Orthorhombic Ca2GaGe from first principles

Ca2GaGe was modelled from Ca2GaSn (Amm2; itself made from CaSn by substitution) by replacing Sn by Ge.

Method
VASP relaxed the cell in PBEsol, with PBE PAW potentials (Ca_sv, Ga_d, Ge_d), a 500 eV cutoff, Gaussian smearing of 0.1 eV. A copy was also relaxed with the machine-learned potential PET-OMAD-S.

Computing times, on virtual CPUs of a shared server
Method | k-points | One run
PBEsol (VASP) | 8×8×8 | 2.1 min on 1 CPU
PET-OMAD-S | n/a | under 1 s on 1 CPU
One run is the wall time to compute the 4-atom cell from scratch, at fixed geometry with those k-points, plus any analysis of its bands, orbitals and charges, which differs between methods.

The density of states is a broadened average over interpolated bands, and can be 20% or more from the value at the Fermi level itself. The Fermi velocity is from interpolated bands, which at times puts it 10 to 20% too low.

Structure
The crystal is orthorhombic (Amm2). Its primitive cell in extended XYZ format, in Å:
4
Lattice="4.1054 0 0 0 -2.1983 -5.4835 0 2.1983 -5.4835" pbc="T T T"
Ca 0 0 -1.548
Ca 2.053 0 -9.44
Ga 2.053 0 -6.251
Ge 0 0 -4.695

Properties
Property | PBEsol | PET-OMAD-S
Formation energy (eV/atom) | −0.631 | −0.630
Volume per atom (Å³) | 24.74 | 24.67
Bulk modulus (GPa) | n/a | 44
Density of states at E_F (states/eV per atom) | 0.31 | n/a
Mean Fermi velocity (10⁵ m/s) | 4.3 | n/a

It has no band gap in PBEsol, and the states at the Fermi level are mainly Ca d and Ga p.

Stability
At 0 K, PET-OMAD-S finds no imaginary vibration in a supercell of 64 atoms.